Tetragonal MoAuZn from first principles

This crystal was derived from MoIrZn (P4mm) by replacing Ir by Au.

How was it computed?
We optimised the atoms and lattice with plane-wave r2SCAN in our DFT code, keeping the symmetry. For comparison we relaxed it with the hybrid HSE06 (our DFT code).

Computing times, on virtual CPUs of a shared AMD EPYC server
Method | k-points | One run
r2SCAN (our DFT code) | 14×14×4 | 86 s on 1 CPU
r2SCAN+SOC (our DFT code) | 14×14×4 | 85 s on 2 CPUs
MS1 (VASP) | 14×14×4 | not given
HSE06 (our DFT code) | 11×11×3 | 46 s on 4 CPUs
HISS+SOC (our DFT code) | 11×11×3 | 2.2 min on 16 CPUs
One run is the wall time to compute the 6-atom cell from scratch, at fixed geometry with those k-points, plus any analysis of its bands, orbitals and charges, which differs between methods.

The plasma energy is the unscreened one, from the bands' slopes on the Fermi surface, which was sampled on a fine grid of its own, and not on the k-mesh. It is not the plasmon's energy, which is shifted by transitions between bands. Among metals that have been measured, Drude fits to optical data mostly come within 10% of such values for simple and noble metals. They are up to about 40% lower for transition metals and their compounds, and lower still for strongly correlated ones. The mean over directions is a root mean square. Spin-orbit coupling can matter with Au: in tests on metals with 5d elements, it lowered the plasma energy by 5% typically and 17% at most. The product ρλ of resistivity and mean free path follows from the Fermi surface alone, which was sampled on a fine grid of its own, and not on the k-mesh. It assumes one mean free path λ for all electrons, and gives neither ρ nor λ by itself. The smaller it is, the less resistivity a thin film's or wire's surfaces add. As a guide to real films it is rough: among metals that have been measured, fits to resistivity against thickness match it for some, and are larger for most, at times tenfold. The mean over directions is a harmonic one, and can be far from the value in any one direction: here the values in the basal plane and along c differ by a factor of up to 1.7. Spin-orbit coupling can matter with Au: in tests on W and Pt, it raised ρλ by 10 to 25%. HSE06 tends to make a metal's bands too wide and its moments too large, so a GGA is often nearer to measurement.

Where are the atoms?
The crystal is tetragonal (P4mm). Its primitive cell in extended XYZ format, in Å:
6
Lattice="2.7184 0 0 0 2.7184 0 0 0 12.5602" pbc="T T T"
Zn 0 0 8.475
Zn 1.359 1.359 10.404
Mo 0 0 12.408
Mo 0 0 4.243
Au 1.359 1.359 2.041
Au 1.359 1.359 6.426

What does the calculation predict?
Property | Method and value
Formation energy (eV/atom) | r2SCAN gives 0.139, HSE06 gives 0.191
Volume per atom (Å³) | r2SCAN gives 15.47, HSE06 gives 15.56
Drude plasma energy (mean over directions), in eV | r2SCAN gives 5.67
Resistivity times mean free path, ρλ (mean over directions), in 10⁻¹⁶ Ω m² | r2SCAN gives 9.8

It has no band gap in r2SCAN, and the states at the Fermi level are mainly Mo d. It has none in HSE06 or HISS+SOC either.

What is known of its stability?
At 0 K, PBEsol in our DFT code finds no imaginary vibration at the zone centre. In r2SCAN it is unstable against its elements.